Monoclinic CsRbBr8 from first principles

This crystal was built from CsRbI8 (Pc; itself made from CsI4 by substitution) by replacing I by Br.

Method
PBE: plane-wave DFT (GPAW), gave the structure
HSE06: hybrid DFT (VASP), at the PBE geometry
PET-OMat-S: machine-learned potential, relaxed for itself

Computing times, on virtual CPUs of a shared server
Method | k-points | One run
PBE (GPAW) | 2×2×2 | 2.7 min on 4 CPUs
HSE06 (VASP) | 1×1×1 | not given
PET-OMat-S | n/a | under 1 s on 1 CPU
One run is the wall time to compute the 20-atom cell from scratch, at fixed geometry with those k-points, plus any analysis of its bands, orbitals and charges, which differs between methods.

The HSE06 k-mesh misses a band edge, which was reached by a step of 0.12 eV along the PBE bands. The formation energy's elemental references include the Br2 molecule.

Properties
Band gap (eV): PBE gives 2.06, HSE06 gives 3.22
Formation energy (eV/atom): PBE gives −0.907, PET-OMat-S gives −0.960
Volume per atom (Å³): PBE gives 41.31, PET-OMat-S gives 41.45
Bulk modulus (GPa): PET-OMat-S gives 4

In PBE the gap is nearly direct; the valence edge is mainly Br p; the conduction edge is mainly Br p. Local-orbital LDA in the program CP2K disagrees on the volume per atom, giving 32.31 Å³. mBJ in the program VASP has no result, as it failed a test of convergence.

Stability
At 0 K, PET-OMat-S finds no imaginary vibration in a supercell of 40 atoms.

Structure
data_CsRbBr8
_symmetry_space_group_name_H-M 'Pc'
_symmetry_Int_Tables_number 7
_cell_length_a 9.896
_cell_length_b 8.288
_cell_length_c 10.831
_cell_angle_alpha 90
_cell_angle_beta 111.55
_cell_angle_gamma 90
loop_
_atom_site_label
_atom_site_fract_x
_atom_site_fract_y
_atom_site_fract_z
Rb1 0.2685 0.1286 0.7077
Br1 0.6523 0.2183 0.9313
Br2 0.4501 0.6193 0.0098
Br3 0.1353 0.4611 0.1073
Br4 0.339 0.304 0.0515
Br5 0.0658 0.1028 0.3605
Br6 0.9521 0.6306 0.1612
Br7 0.5358 0.1101 0.4802
Br8 0.8652 0.0627 0.8938
Cs1 0.7359 0.3672 0.2969